Cu2Sb2Se5 (C2/m)

The starting structure is a calculated one from the Alexandria database (agm003316916).

r2SCAN+D3(BJ): meta-GGA DFT (our DFT code), gave the structure
HSE06+D3(BJ): hybrid DFT (our DFT code), at the r2SCAN+D3(BJ) geometry
rVV10: plane-wave DFT (our DFT code), relaxed for itself
vdW-DF2: plane-wave DFT (VASP), relaxed for itself

Computing times, on virtual CPUs of a shared AMD EPYC server
Method | k-points | One run
r2SCAN+D3(BJ) (our DFT code) | 7×5×7 | 2.1 min on 1 CPU
r2SCAN+D3(BJ) (VASP) | 7×5×7 | not given
rVV10 (our DFT code) | 7×5×7 | 81 s on 1 CPU
vdW-DF2 (VASP) | 7×5×7 | not given
r2SCAN (our DFT code) | 7×5×7 | 50 s on 2 CPUs
HSE06+D3(BJ) (our DFT code) | 7×5×7 | 66 s on 12 CPUs
One run is the wall time to compute the 9-atom cell from scratch, at fixed geometry with those k-points, plus any analysis of its bands, orbitals and charges, which differs between methods.

HSE06+D3(BJ) tends to make a metal's bands too wide and its moments too large, so a GGA is often nearer to measurement. vdW-DF2 is the second nonlocal van der Waals functional, made for molecules. The density of states is a broadened average over interpolated bands, and can be 20% or more from the value at the Fermi level itself.

data_Cu2Sb2Se5
_symmetry_space_group_name_H-M 'C2/m'
_symmetry_Int_Tables_number 12
_cell_length_a 17.453
_cell_length_b 3.938
_cell_length_c 6.473
_cell_angle_alpha 90
_cell_angle_beta 98.46
_cell_angle_gamma 90
loop_
_atom_site_label
_atom_site_fract_x
_atom_site_fract_y
_atom_site_fract_z
Cu1 0.8714 0 0.1039
Se1 0 0 0
Se2 0.1539 0 0.5475
Se3 0.6719 0 0.0728
Sb1 0.5717 0 0.3348

At 0 K, rVV10 finds no imaginary vibration at the zone centre.

Property | r2SCAN+D3(BJ) | HSE06+D3(BJ) | rVV10 | vdW-DF2
Formation energy (eV/atom) | −0.158 | n/a | −0.118 | −0.157
Volume per atom (Å³) | 24.45 | n/a | 25.86 | 28.93
Bulk modulus (GPa) | n/a | n/a | 33 | 24
Density of states at E_F (states/eV per atom) | 0.53 | 0.44 | 0.59 | 0.68
Shear modulus (GPa) | n/a | n/a | 9 | 5
Highest phonon at Γ (cm⁻¹) | n/a | n/a | 205 | 190

It has no band gap in r2SCAN+D3(BJ), and the states at the Fermi level are mainly Se p and Cu d. It has none in HSE06+D3(BJ) either.